Relaxed structures: GeO2

The amount of Al in GeO2 was varied, by putting it in place of one Ge atom in cells of 27 and 18 atoms. In each cell the atoms and the lattice relaxed.

GeO2 (P3221), relaxed in PBE+D3 (SIESTA):
{"group": "P3_221", "cell": {"a": 4.944, "c": 5.767}, "sites": [["Ge", "3a", 0, 0.4476, "1/3"], ["O", "6c", 0.0705, 0.6872, 0.5853]]}

Al substituting for Ge in GeO2 (P3221), 11.1% Al, spin-polarized, relaxed in LDA (GPAW):
27
Lattice="-2.4239 -4.3076 5.6253 4.8593 -0.0173 5.617 -2.4207 4.2673 5.5959" pbc="T T T"
O 1.706 0.342 3.239
Ge -1.352 -2.368 3.74
O -0.626 1.709 4.164
O -0.597 -1.669 5.167
Ge 1.088 -1.923 5.613
Ge -1.361 2.364 5.63
O 1.714 -0.338 6.056
O -1.086 1.278 6.993
O 3.78 1.287 6.994
Ge -2.144 -0.028 7.494
Ge 2.723 -0.033 7.469
O 3.773 -1.355 7.952
O -1.097 -1.346 7.981
O 1.358 2.943 7.988
O -3.148 0.319 8.899
O 1.713 0.281 8.878
Ge 1.097 1.867 9.328
Ge -1.356 -2.42 9.356
O 1.821 -2.607 9.791
O -0.594 1.643 9.766
O -0.613 -1.748 10.811
O 1.805 2.515 10.813
Ge 1.075 -1.951 11.249
O 1.691 -0.379 11.717
O -3.15 -0.397 11.751
O -1.09 1.294 12.575
Al -2.08 -0.043 13.099

Al substituting for Ge in GeO2 (P3221), 11.1% Al, spin-polarized, relaxed in PBE+D3 (SIESTA):
27
Lattice="-2.4641 -4.3497 5.7501 4.9323 -0.0216 5.7352 -2.464 4.3061 5.7164" pbc="T T T"
O 1.712 0.339 3.301
Ge -1.369 -2.384 3.825
O -0.633 1.701 4.252
O -0.607 -1.671 5.281
Ge 1.109 -1.961 5.731
Ge -1.376 2.367 5.747
O 1.719 -0.33 6.18
O 3.846 1.29 7.15
O -1.094 1.285 7.155
Ge 2.737 -0.036 7.631
Ge -2.2 -0.029 7.656
O -1.106 -1.357 8.145
O 3.833 -1.368 8.12
O 1.383 2.985 8.169
O -3.216 0.3 9.101
O 1.716 0.269 9.075
Ge 1.116 1.899 9.531
Ge -1.374 -2.427 9.564
O 1.844 -2.67 9.999
O -0.606 1.637 9.974
O 1.833 2.555 11.05
O -0.623 -1.746 11.05
Ge 1.098 -1.99 11.487
O -3.215 -0.398 12.007
O 1.703 -0.375 11.954
O -1.106 1.289 12.84
Al -2.135 -0.046 13.386

Al substituting for Ge in GeO2 (P3221), 16.7% Al, spin-polarized, relaxed in LDA (GPAW):
18
Lattice="2.4201 -4.3032 0.0322 2.4201 4.3032 -0.0322 0 -0.0852 11.2339" pbc="T T T"
Ge 3.485 2.406 0.002
O 1.689 -0.34 0.528
O 3.778 1.297 1.312
Al 2.775 -0.014 1.872
O 3.778 -1.325 2.433
O 1.689 0.312 3.217
Ge 3.485 -2.434 3.743
O 1.79 -2.653 4.178
O 1.787 2.494 5.202
Ge 3.486 2.312 5.607
O 1.691 -0.414 6.09
O 3.755 1.258 6.993
Ge 2.703 -0.057 7.489
O 3.755 -1.372 7.986
O 1.691 0.3 8.888
Ge 3.486 -2.426 9.372
O 1.787 -2.607 9.777
O 1.79 2.539 10.8

Al substituting for Ge in GeO2 (P3221), 16.7% Al, spin-polarized, relaxed in LAK (VASP):
18
Lattice="2.4954 -4.4434 0.1168 2.4954 4.4434 -0.1168 0 -0.3086 11.2456" pbc="T T T"
Ge 3.572 2.43 0.008
O 1.726 -0.448 0.659
O 3.868 1.257 1.227
Al 2.96 -0.051 1.874
O 3.868 -1.36 2.522
O 1.726 0.345 3.089
Ge 3.572 -2.533 3.741
O 1.903 -2.823 4.217
O 1.898 2.331 5.133
Ge 3.592 2.183 5.558
O 1.735 -0.705 6.156
O 3.802 1.066 6.897
Ge 2.756 -0.206 7.497
O 3.802 -1.477 8.097
O 1.735 0.294 8.838
Ge 3.592 -2.594 9.436
O 1.898 -2.743 9.861
O 1.903 2.412 10.777

Al substituting for Ge in GeO2 (P3221), 16.7% Al, spin-polarized, relaxed in PBE+D3 (SIESTA):
18
Lattice="2.4617 -4.336 0.049 2.4617 4.336 -0.049 0 -0.1281 11.4379" pbc="T T T"
Ge 3.545 2.412 0.001
O 1.7 -0.327 0.56
O 3.87 1.29 1.322
Al 2.839 -0.021 1.906
O 3.87 -1.333 2.49
O 1.7 0.284 3.253
Ge 3.545 -2.455 3.812
O 1.819 -2.727 4.246
O 1.816 2.491 5.293
Ge 3.548 2.283 5.69
O 1.705 -0.432 6.186
O 3.831 1.229 7.116
Ge 2.725 -0.085 7.625
O 3.831 -1.4 8.135
O 1.705 0.262 9.065
Ge 3.548 -2.453 9.561
O 1.816 -2.662 9.957
O 1.819 2.557 11.004
